Relaxed structures: FeB4

Films of FeB4 with (010) faces were cut to different thicknesses. Each has the bulk's composition, and bare surfaces. The in-plane lattice was held at the bulk's, and all atoms relaxed.

The (010) surface of FeB4 (Pnnm), 5.3 Å film, relaxed in LDA (CP2K) (doubtful):
10
Lattice="2.9584 0 0 0 4.4459 0 0 0 17.6075" pbc="T T F"
B 1.479 0.968 6.506
B 1.479 3.843 6.853
Fe 0 2.183 7.47
B 1.479 0.728 8.21
B 1.479 3.393 8.446
B 0 1.17 9.161
B 0 2.951 9.397
Fe 1.479 4.406 10.138
B 0 1.62 10.754
B 0 3.191 11.101

The (010) surface of FeB4 (Pnnm), 7.9 Å film, relaxed in PBEsol (GPAW) (doubtful):
15
Lattice="2.9924 0 0 0 4.4787 0 0 0 20.2401" pbc="T T F"
B 1.496 0.973 6.46
B 1.496 3.864 6.814
Fe 0 2.177 7.468
B 1.496 0.729 8.177
B 1.496 3.396 8.423
B 0 1.169 9.149
B 0 2.993 9.409
Fe 1.496 0 10.12
B 0 1.485 10.831
B 0 3.31 11.092
B 1.496 1.083 11.817
B 1.496 3.75 12.063
Fe 0 2.302 12.772
B 1.496 0.615 13.426
B 1.496 3.505 13.78

The (010) surface of FeB4 (Pnnm), 7.9 Å film, relaxed in LDA (CP2K) (doubtful):
15
Lattice="2.9584 0 0 0 4.4459 0 0 0 20.2401" pbc="T T F"
B 1.479 0.968 6.499
B 1.479 3.837 6.851
Fe 0 2.161 7.502
B 1.479 0.721 8.196
B 1.479 3.372 8.44
B 0 1.163 9.157
B 0 2.968 9.418
Fe 1.479 0 10.12
B 0 1.477 10.822
B 0 3.283 11.083
B 1.479 1.074 11.8
B 1.479 3.725 12.044
Fe 0 2.285 12.738
B 1.479 0.609 13.389
B 1.479 3.478 13.741

The (010) surface of FeB4 (Pnnm), 10.5 Å film, relaxed in LDA (CP2K) (doubtful):
20
Lattice="2.9584 0 0 0 4.4459 0 0 0 22.8727" pbc="T T F"
B 1.479 0.98 6.51
B 1.479 3.844 6.867
Fe 0 2.162 7.522
B 1.479 0.717 8.207
B 1.479 3.376 8.451
B 0 1.158 9.158
B 0 2.975 9.425
Fe 1.479 0.015 10.152
B 0 1.476 10.817
B 0 3.303 11.078
B 1.479 1.08 11.794
B 1.479 3.699 12.056
Fe 0 2.238 12.721
B 1.479 0.752 13.448
B 1.479 3.381 13.715
B 0 1.153 14.421
B 0 2.94 14.665
Fe 1.479 4.385 15.351
B 0 1.621 16.006
B 0 3.203 16.363
